Computed properties of Rb2SnBr2I4 (Imm2)

This crystal was derived from Cs2SnBr2I4 (Imm2; itself made from Cs2SnI6 by substitution) by replacing Cs by Rb.

Method
GPAW relaxed the cell in PBEsol, with GPAW's PBE PAW data sets, plane waves to 550 eV, Gaussian smearing of 0.02 eV. That geometry also served for the hybrid HSE06 (VASP). A copy was also relaxed with the machine-learned potential SevenNet-0.

Computing times, on virtual CPUs of a shared server
Method | k-points | One run
PBEsol (GPAW) | 4×4×4 | 5.1 min on 2 CPUs
HSE06 (VASP) | 2×2×2 | not given
SevenNet-0 | n/a | under 1 s on 1 CPU
One run is the wall time to compute the 9-atom cell from scratch, at fixed geometry with those k-points, plus any analysis of its bands, orbitals and charges, which differs between methods.

A machine-learned potential finds that this structure, once disturbed, distorts and gains at least 8 meV per atom. Spin-orbit coupling is left out of the properties listed below, though the crystal holds I. The formation energy's elemental references include the Br2 molecule and the I2 molecule.

Structure
data_Rb2SnBr2I4
_symmetry_space_group_name_H-M 'Imm2'
_symmetry_Int_Tables_number 44
_cell_length_a 7.984
_cell_length_b 11.373
_cell_length_c 7.855
_cell_angle_alpha 90
_cell_angle_beta 90
_cell_angle_gamma 90
loop_
_atom_site_label
_atom_site_fract_x
_atom_site_fract_y
_atom_site_fract_z
Br1 0.2318 0 0.2457
Sn1 0 0 0.0076
I1 0 0.251 0.003
I2 0.2534 0 0.7514
Rb1 0 0.2439 0.4961

Sn has 2 Br at 2.63 and 4 I at 2.85 Å.

Properties
Property | Method and value
Band gap (eV) | PBEsol gives 0.15, HSE06 gives 1.00
Formation energy (eV/atom) | PBEsol gives −1.175, SevenNet-0 gives −1.139
Volume per atom (Å³) | PBEsol gives 39.63, SevenNet-0 gives 43.20

The PBEsol gap is so narrow that the bands may be crossed or inverted.

Stability
At 0 K, SevenNet-0 finds a vibration that is very soft or unstable.